Relaxed structures: NbZrCrN3

Biaxial strain was applied to NbZrCrN3 in the (001) plane. Positive strain is tensile. The atoms and the rest of the lattice relaxed, so that the only stress is the imposed one.

NbZrCrN3 (I4mm), spin-polarized, unstable to distortion according to a learned potential, relaxed in PBE:
{"group": "I4mm", "cell": {"a": 3.142, "c": 13.197}, "sites": [["Cr", "2a", 0, 0, 0.6601], ["N", "2a", 0, 0, 0.1664], ["N", "2a", 0, 0, 0.5031], ["N", "2a", 0, 0, 0.8306], ["Nb", "2a", 0, 0, 0.0128], ["Zr", "2a", 0, 0, 0.3269]]}

NbZrCrN3 (I4mm), -1% biaxial strain in the (001) plane, spin-polarized, relaxed in PBE:
{"group": "I4mm", "cell": {"a": 3.111, "c": 13.295}, "sites": [["Cr", "2a", 0, 0, 0.6594], ["N", "2a", 0, 0, 0.1667], ["N", "2a", 0, 0, 0.5023], ["N", "2a", 0, 0, 0.8316], ["Nb", "2a", 0, 0, 0.0141], ["Zr", "2a", 0, 0, 0.3258]]}

NbZrCrN3 (I4mm), -0.5% biaxial strain in the (001) plane, spin-polarized, relaxed in PBE:
{"group": "I4mm", "cell": {"a": 3.126, "c": 13.245}, "sites": [["Cr", "2a", 0, 0, 0.6598], ["N", "2a", 0, 0, 0.1666], ["N", "2a", 0, 0, 0.5028], ["N", "2a", 0, 0, 0.831], ["Nb", "2a", 0, 0, 0.0134], ["Zr", "2a", 0, 0, 0.3264]]}

NbZrCrN3 (I4mm), +0.5% biaxial strain in the (001) plane, spin-polarized, relaxed in PBE:
{"group": "I4mm", "cell": {"a": 3.158, "c": 13.152}, "sites": [["Cr", "2a", 0, 0, 0.6604], ["N", "2a", 0, 0, 0.1663], ["N", "2a", 0, 0, 0.5035], ["N", "2a", 0, 0, 0.8303], ["Nb", "2a", 0, 0, 0.0121], ["Zr", "2a", 0, 0, 0.3274]]}

NbZrCrN3 (I4mm), +1% biaxial strain in the (001) plane, spin-polarized, relaxed in PBE:
{"group": "I4mm", "cell": {"a": 3.173, "c": 13.112}, "sites": [["Cr", "2a", 0, 0, 0.6607], ["N", "2a", 0, 0, 0.1661], ["N", "2a", 0, 0, 0.5039], ["N", "2a", 0, 0, 0.83], ["Nb", "2a", 0, 0, 0.0115], ["Zr", "2a", 0, 0, 0.3278]]}

NbZrCrN3 (I4mm), +1% biaxial strain in the (001) plane, other dimensions held, spin-polarized, relaxed in PBE:
{"group": "I4mm", "cell": {"a": 3.173, "c": 13.195}, "sites": [["Cr", "2a", 0, 0, 0.6603], ["N", "2a", 0, 0, 0.1663], ["N", "2a", 0, 0, 0.5035], ["N", "2a", 0, 0, 0.8303], ["Nb", "2a", 0, 0, 0.0125], ["Zr", "2a", 0, 0, 0.3272]]}
